Relaxed structures: SiGe

In SiGe, every Ge atom was replaced by C or Sn. Each began in the structure of SiGe, and the atoms and the lattice relaxed within its symmetry.

SiGe (Pmm2), relaxed in r2SCAN (our DFT code):
{"group": "Pmm2", "cell": {"a": 3.926, "b": 7.849, "c": 5.54}, "sites": [["Ge", "1a", 0, 0, 0.508], ["Ge", "1d", 0.5, 0.5, 0.7474], ["Ge", "2g", 0, 0.2519, 0.2472], ["Si", "1b", 0, 0.5, 0.4975], ["Si", "1c", 0.5, 0, 0.7577], ["Si", "2h", 0.5, 0.2483, 0.9975]]}

SiGe (Pmm2), relaxed in PBEsol (our DFT code):
{"group": "Pmm2", "cell": {"a": 3.923, "b": 7.844, "c": 5.531}, "sites": [["Ge", "1a", 0, 0, 0.5084], ["Ge", "1d", 0.5, 0.5, 0.7473], ["Ge", "2g", 0, 0.2518, 0.247], ["Si", "1b", 0, 0.5, 0.4974], ["Si", "1c", 0.5, 0, 0.7581], ["Si", "2h", 0.5, 0.2483, 0.9974]]}

SiGe (Pmm2), relaxed in SOGGA (VASP):
{"group": "Pmm2", "cell": {"a": 3.909, "b": 7.818, "c": 5.512}, "sites": [["Ge", "1a", 0, 0, 0.5082], ["Ge", "1d", 0.5, 0.5, 0.7473], ["Ge", "2g", 0, 0.2517, 0.2471], ["Si", "1b", 0, 0.5, 0.4974], ["Si", "1c", 0.5, 0, 0.7578], ["Si", "2h", 0.5, 0.2484, 0.9975]]}

SiC (Pmm2), relaxed in r2SCAN (our DFT code):
{"group": "Pmm2", "cell": {"a": 3.092, "b": 6.261, "c": 4.486}, "sites": [["C", "1a", 0, 0, 0.4434], ["C", "1d", 0.5, 0.5, 0.773], ["C", "2g", 0, 0.2397, 0.2662], ["Si", "1b", 0, 0.5, 0.5265], ["Si", "1c", 0.5, 0, 0.6817], ["Si", "2h", 0.5, 0.2619, 0.0215]]}

SiC (Pmm2), relaxed in PBEsol (our DFT code):
{"group": "Pmm2", "cell": {"a": 3.088, "b": 6.229, "c": 4.49}, "sites": [["C", "1a", 0, 0, 0.4399], ["C", "1d", 0.5, 0.5, 0.7734], ["C", "2g", 0, 0.2368, 0.2679], ["Si", "1b", 0, 0.5, 0.5262], ["Si", "1c", 0.5, 0, 0.6801], ["Si", "2h", 0.5, 0.2613, 0.0223]]}

SiSn (Pmm2), relaxed in r2SCAN (our DFT code):
{"group": "Pmm2", "cell": {"a": 4.257, "b": 8.454, "c": 6.024}, "sites": [["Si", "1b", 0, 0.5, 0.4875], ["Si", "1c", 0.5, 0, 0.7834], ["Si", "2h", 0.5, 0.2409, 0.9893], ["Sn", "1a", 0, 0, 0.5358], ["Sn", "1d", 0.5, 0.5, 0.7379], ["Sn", "2g", 0, 0.2534, 0.2384]]}

SiSn (Pmm2), relaxed in PBEsol (our DFT code):
{"group": "Pmm2", "cell": {"a": 4.245, "b": 8.425, "c": 5.998}, "sites": [["Si", "1b", 0, 0.5, 0.4877], ["Si", "1c", 0.5, 0, 0.7835], ["Si", "2h", 0.5, 0.2411, 0.9891], ["Sn", "1a", 0, 0, 0.5362], ["Sn", "1d", 0.5, 0.5, 0.738], ["Sn", "2g", 0, 0.2533, 0.2382]]}

SiSn (Pmm2), relaxed in SOGGA (VASP):
{"group": "Pmm2", "cell": {"a": 4.229, "b": 8.394, "c": 5.974}, "sites": [["Si", "1b", 0, 0.5, 0.4878], ["Si", "1c", 0.5, 0, 0.7835], ["Si", "2h", 0.5, 0.2414, 0.9891], ["Sn", "1a", 0, 0, 0.5365], ["Sn", "1d", 0.5, 0.5, 0.738], ["Sn", "2g", 0, 0.2533, 0.238]]}
